Crystal record: Ti4AsInN2 (P-6m2)

Ti4AsInN2 was built from Ti4AuInN2 (P-6m2) by replacing Au by As.

Method
Our DFT code relaxed the cell in r2SCAN, with our DFT code's soft PAW datasets, plane waves to 500 eV, Gaussian smearing of 0.1 eV. A copy was also relaxed with PBEsol (our DFT code).

Computing times, on virtual CPUs of a shared AMD EPYC server
Method | k-points | One run
r2SCAN (our DFT code) | 14×14×3 | 52 s on 1 CPU
PBEsol (our DFT code) | 14×14×3 | 28 s on 1 CPU
r2SCAN+SOC (VASP) | 14×14×3 | not given
MGGAC (VASP) | 14×14×3 | not given
HSE06 (our DFT code) | 11×11×3 | 35 s on 6 CPUs
HSEsol (our DFT code) | 11×11×3 | 34 s on 6 CPUs
One run is the wall time to compute the 8-atom cell from scratch, at fixed geometry with those k-points, plus any analysis of its bands, orbitals and charges, which differs between methods.

The resistivity is only the part that phonons cause in a perfect, ordered crystal, by the Boltzmann equation with harmonic phonons and no thermal expansion. In tests, half of 74 compounds measured 1.1 to 2 times r2SCAN's value, or 1.2 to 2.1 times PBEsol's, in part from their defects. A quarter measured more, carbides often several times as much, and a few about a third less than was computed. The mean over directions is the inverse of the mean conductivity, and is near a polycrystal's value.

Properties
Method | Formation energy (eV/atom) | Volume per atom (Å³) | Resistivity from phonons at 300 K (mean over directions), in μΩ cm | Bulk modulus (GPa)
r2SCAN | −1.326 | 13.63 | 45.0 | n/a
PBEsol | −1.330 | 13.31 | 38.6 | 164

It has no band gap in r2SCAN, and the states at the Fermi level are mainly Ti d. It has none in HSE06 or HSEsol either.

Stability
At 0 K, r2SCAN finds no imaginary vibration in a supercell of 400 atoms.

Structure
data_Ti4AsInN2
_symmetry_space_group_name_H-M 'P-6m2'
_symmetry_Int_Tables_number 187
_cell_length_a 3.141
_cell_length_b 3.141
_cell_length_c 12.761
_cell_angle_alpha 90
_cell_angle_beta 90
_cell_angle_gamma 120
loop_
_atom_site_label
_atom_site_fract_x
_atom_site_fract_y
_atom_site_fract_z
N1 0.3333 0.6667 0.2316
Ti1 0.6667 0.3333 0.3134
Ti2 0 0 0.144
In1 0 0 0.5
As1 0.6667 0.3333 0